Al5P4Sb (Imm2)

Al5P4Sb was derived from Ga5P4Sb (Imm2; itself made from GaP by substitution) by replacing Ga by Al.

Structure relaxed by PBE in the program VASP. Also run on that structure: the hybrid HSE06@PBE (GPAW) and r2SCAN (GPAW). Relaxed separately: the machine-learned potential PET-MAD-S 1.6.

Computing times, on virtual CPUs of a shared server
Method | k-points | One run
PBE (VASP) | 6×6×6 | not given
r2SCAN (GPAW) | 6×6×6 | 25 min on 2 CPUs
HSE06@PBE (GPAW) | 3×3×3 | 4.9 min on 2 CPUs
PET-MAD-S 1.6 | n/a | under 1 s on 1 CPU
One run is the wall time to compute the 10-atom cell from scratch, at fixed geometry with those k-points, plus any analysis of its bands, orbitals and charges, which differs between methods.

The HSE06@PBE k-mesh misses a band edge, which was reached by a step of 0.13 eV along the PBE bands. The formation energy's elemental references include orthorhombic P.

The crystal is orthorhombic (Imm2). Its primitive cell in extended XYZ format, in Å:
10
Lattice="-3.99 0 0 0 0 -5.631 1.995 -9.9927 -2.8155" pbc="T T T"
P -1.995 -5.906 -4.217
P 0 -7.89 -7.043
P -1.995 -2.103 -4.227
P 0 -4.086 -1.402
Al 0 -5.994 -5.576
Al -1.995 -7.782 -2.749
Al -1.995 0 -3.073
Al 0 -2.211 -5.565
Al -1.995 -3.998 -2.761
Sb 0 0 -1.396

At 0 K, PET-MAD-S 1.6 finds no imaginary vibration in a supercell of 80 atoms.

Property | Method and value
Band gap (eV) | PBE gives 0.58, HSE06@PBE gives 1.24, r2SCAN gives 0.85
Formation energy (eV/atom) | PBE gives −0.500, PET-MAD-S 1.6 gives −0.598
Volume per atom (Å³) | PBE gives 22.45, PET-MAD-S 1.6 gives 22.08
Bulk modulus (GPa) | PET-MAD-S 1.6 gives 72
Harmonic-mean electron mass (m_e) | PBE gives 0.335
Harmonic-mean hole mass (m_e) | PBE gives 0.35

In PBE the gap is direct; the valence edge is mainly Sb p; the conduction edge is mainly Al p and P s.